Crystal record: TiCr2O6 (P42/mnm)

The starting structure is that of Mn2TeO6 (P42/mnm), with Mn replaced by Cr, and Te replaced by Ti.

VASP relaxed the atoms and the lattice in PBE+U, with PBE PAW potentials (O, Ti_pv, Cr_pv), a 520 eV cutoff, Gaussian smearing of 0.05 eV, U = 3.7 eV on Cr d and 5×5×3 k-points along the computed cell's own vectors. r2SCAN was run once at that geometry, with no U, from the same starting spins. Its potential for Cr has the 3p shell in the core. The spins are collinear and spin–orbit coupling is left out, so no moment has an orbital part. An atom's moment is the part within a sphere round it, so the atoms' moments needn't add up to the cell's. In a test, such moments on V to Ni lay typically 0.2 to 0.4 μB from measured ordered moments. In a test, a search of spin orders like the one below ended with antiparallel spins for three in four known antiferromagnets, and with parallel ones for seven in eight ferromagnets.

Computing times, on virtual CPUs of a shared Intel Xeon server
Method | k-points | Work | Runs | Total CPU time
PBE+U (VASP) | 5×5×3 | 1 cell of 18 atoms, relaxed | 5 | 63 min
r2SCAN (VASP) | 5×5×3 | 1 cell of 18 atoms, fixed geometry | 1 | 19 min
A total includes any relaxation, mostly from another method's geometry, and further runs for band edges, spin states, other properties or references, whose cells and meshes can differ.

In a metal, r2SCAN tends to overstate moments. The PBE+U formation energy is against the pure elements, each relaxed by the same method but with no U on Cr. It includes the fitted corrections of Wang et al. (2021) that the Materials Project uses: −0.687 eV for each O and −1.999 eV for each Cr. In a test on known compounds, such values lay typically 0.05 eV per atom from measured enthalpies, and over 0.18 in one case of ten. It doesn't show whether the crystal is stable against other compounds.

The crystal is tetragonal, P42/mnm (No. 136), with a = 4.548 Å, c = 8.913 Å. These and the sites are of the conventional cell, and the computed one has 18 atoms.

Element | Site | Position | Spin moment in PBE+U (μB) | Spin moment in r2SCAN (μB)
O | 4f | 0.3050, 0.3050, 0 | −0.14 | −0.12
O | 8j | 0.3000, 0.3000, 0.3331 | −0.14 | −0.12
Ti | 2a | 0, 0, 0 | 0.11 | 0.14
Cr | 4e | 0, 0, 0.3329 | 2.39 | 2.28

Net spin moment of the 18-atom cell: PBE+U gives 8.00 μB, r2SCAN gives 8.00 μB
Formation energy: PBE+U gives −2.482 eV/atom
Volume: PBE+U gives 10.24 Å³ per atom

In PBE+U the state given has parallel spins, and no gap or one of under 0.1 eV. Its spins started with sizes of 0.6 μB on Ti and 4 μB on Cr. The crystal was first relaxed from a start with parallel spins, and two other patterns of signs were then tried at that geometry. The first state is the one given. The nearest other had antiparallel spins that cancel, and lay 79 meV per atom of Cr above it. An order that wasn't tried may lie lower. The relaxation kept the symmetry of the atoms and their starting spins. Any distortions of under 0.02 Å were then averaged out.